Relaxed structures: FePtNi6

In FePtNi6, every Ni atom was replaced by Mn, Co or Pd. Each began in the structure of FePtNi6, and the atoms and the lattice relaxed within its symmetry.

FePtNi6 (Cmcm), spin-polarized, relaxed in PBE (our DFT code):
{"group": "Cmcm", "cell": {"a": 7.212, "b": 10.18, "c": 5.101}, "sites": [["Fe", "4c", 0, 0.1236, 0.25], ["Ni", "4c", 0, 0.1211, 0.75], ["Ni", "4c", 0, 0.3711, 0.25], ["Ni", "8d", 0.25, 0.25, 0], ["Ni", "8e", 0.241, 0, 0], ["Pt", "4c", 0, 0.3747, 0.75]]}

FePtPd6 (Cmcm), spin-polarized, relaxed in PBE (our DFT code):
{"group": "Cmcm", "cell": {"a": 7.836, "b": 11.091, "c": 5.549}, "sites": [["Fe", "4c", 0, 0.1221, 0.25], ["Pd", "4c", 0, 0.122, 0.75], ["Pd", "4c", 0, 0.3725, 0.25], ["Pd", "8d", 0.25, 0.25, 0], ["Pd", "8e", 0.2449, 0, 0], ["Pt", "4c", 0, 0.3734, 0.75]]}

FePtPd6 (Cmcm), held on the lattice of FePtNi6, spin-polarized, relaxed in PBEsol (VASP):
{"group": "Cmcm", "cell": {"a": 7.102, "b": 10.022, "c": 5.019}, "sites": [["Fe", "4c", 0, 0.1252, 0.25], ["Pd", "4c", 0, 0.1236, 0.75], ["Pd", "4c", 0, 0.3721, 0.25], ["Pd", "8d", 0.25, 0.25, 0], ["Pd", "8e", 0.2414, 0, 0], ["Pt", "4c", 0, 0.3768, 0.75]]}
